Relaxed structures: Mg6GaAl

One point defect at a time was put into Mg6GaAl: Al vacancy; Ga-on-Al antisite. The perfect cell has 64 atoms. Its lattice was held, and the atoms relaxed.

Mg6GaAl (P4/mmm), relaxed in r2SCAN+D3(BJ):
{"group": "P4/mmm", "cell": {"a": 4.301, "c": 8.601}, "sites": [["Al", "1d", 0.5, 0.5, 0.5], ["Ga", "1c", 0.5, 0.5, 0], ["Mg", "1a", 0, 0, 0], ["Mg", "1b", 0, 0, 0.5], ["Mg", "4i", 0, 0.5, 0.2484]]}

A neutral Al vacancy in Mg6GaAl (P4/mmm), 64-atom cell, relaxed in r2SCAN:
{"group": "I4/mmm", "cell": {"a": 12.264, "c": 17.349}, "sites": [["Al", "2b", 0, 0, 0.5], ["Al", "4c", 0, 0.5, 0], ["Al", "8h", 0.2473, 0.2473, 0], ["Ga", "4d", 0, 0.5, 0.25], ["Ga", "4e", 0, 0, 0.2474], ["Ga", "8f", 0.25, 0.25, 0.25], ["Mg", "8i", 0, 0.2518, 0], ["Mg", "8j", 0, 0.2501, 0.5], ["Mg", "16m", 0.1256, 0.1256, 0.3737], ["Mg", "16m", 0.1271, 0.1271, 0.1289], ["Mg", "16n", 0, 0.2518, 0.2505], ["Mg", "32o", 0.1246, 0.3752, 0.3747]]}

A neutral Al vacancy in Mg6GaAl (P4/mmm), 64-atom cell, relaxed in PBEsol:
{"group": "I4/mmm", "cell": {"a": 12.25, "c": 17.369}, "sites": [["Al", "2b", 0, 0, 0.5], ["Al", "4c", 0, 0.5, 0], ["Al", "8h", 0.2478, 0.2478, 0], ["Ga", "4d", 0, 0.5, 0.25], ["Ga", "4e", 0, 0, 0.2481], ["Ga", "8f", 0.25, 0.25, 0.25], ["Mg", "8i", 0, 0.2509, 0], ["Mg", "8j", 0, 0.2502, 0.5], ["Mg", "16m", 0.1255, 0.1255, 0.3739], ["Mg", "16m", 0.1265, 0.1265, 0.1282], ["Mg", "16n", 0, 0.2514, 0.2505], ["Mg", "32o", 0.1247, 0.3752, 0.3745]]}

A neutral Al vacancy in Mg6GaAl (P4/mmm), 64-atom cell, relaxed in r2SCAN+D3(BJ):
{"group": "I4/mmm", "cell": {"a": 12.164, "c": 17.203}, "sites": [["Al", "2b", 0, 0, 0.5], ["Al", "4c", 0, 0.5, 0], ["Al", "8h", 0.2474, 0.2474, 0], ["Ga", "4d", 0, 0.5, 0.25], ["Ga", "4e", 0, 0, 0.2476], ["Ga", "8f", 0.25, 0.25, 0.25], ["Mg", "8i", 0, 0.2513, 0], ["Mg", "8j", 0, 0.2501, 0.5], ["Mg", "16m", 0.1256, 0.1256, 0.3737], ["Mg", "16m", 0.1268, 0.1268, 0.1286], ["Mg", "16n", 0, 0.2515, 0.2505], ["Mg", "32o", 0.1246, 0.3752, 0.3745]]}

A neutral Ga-on-Al antisite in Mg6GaAl (P4/mmm), 64-atom cell, relaxed in r2SCAN:
{"group": "I4/mmm", "cell": {"a": 12.264, "c": 17.349}, "sites": [["Al", "2b", 0, 0, 0.5], ["Al", "4c", 0, 0.5, 0], ["Al", "8h", 0.2498, 0.2498, 0], ["Ga", "2a", 0, 0, 0], ["Ga", "4d", 0, 0.5, 0.25], ["Ga", "4e", 0, 0, 0.2496], ["Ga", "8f", 0.25, 0.25, 0.25], ["Mg", "8i", 0, 0.2495, 0], ["Mg", "8j", 0, 0.25, 0.5], ["Mg", "16m", 0.1248, 0.1248, 0.1254], ["Mg", "16m", 0.125, 0.125, 0.3743], ["Mg", "16n", 0, 0.2499, 0.2499], ["Mg", "32o", 0.125, 0.3749, 0.1256]]}

A neutral Ga-on-Al antisite in Mg6GaAl (P4/mmm), 64-atom cell, relaxed in PBEsol:
{"group": "I4/mmm", "cell": {"a": 12.25, "c": 17.369}, "sites": [["Al", "2b", 0, 0, 0.5], ["Al", "4c", 0, 0.5, 0], ["Al", "8h", 0.2499, 0.2499, 0], ["Ga", "2a", 0, 0, 0], ["Ga", "4d", 0, 0.5, 0.25], ["Ga", "4e", 0, 0, 0.2496], ["Ga", "8f", 0.25, 0.25, 0.25], ["Mg", "8i", 0, 0.2494, 0], ["Mg", "8j", 0, 0.25, 0.5], ["Mg", "16m", 0.1248, 0.1248, 0.1254], ["Mg", "16m", 0.125, 0.125, 0.3743], ["Mg", "16n", 0, 0.2499, 0.2499], ["Mg", "32o", 0.125, 0.3749, 0.1256]]}

A neutral Ga-on-Al antisite in Mg6GaAl (P4/mmm), 64-atom cell, relaxed in r2SCAN+D3(BJ):
{"group": "I4/mmm", "cell": {"a": 12.164, "c": 17.203}, "sites": [["Al", "2b", 0, 0, 0.5], ["Al", "4c", 0, 0.5, 0], ["Al", "8h", 0.2499, 0.2499, 0], ["Ga", "2a", 0, 0, 0], ["Ga", "4d", 0, 0.5, 0.25], ["Ga", "4e", 0, 0, 0.2496], ["Ga", "8f", 0.25, 0.25, 0.25], ["Mg", "8i", 0, 0.2494, 0], ["Mg", "8j", 0, 0.25, 0.5], ["Mg", "16m", 0.1248, 0.1248, 0.1255], ["Mg", "16m", 0.125, 0.125, 0.3742], ["Mg", "16n", 0, 0.2499, 0.2499], ["Mg", "32o", 0.125, 0.3749, 0.1258]]}
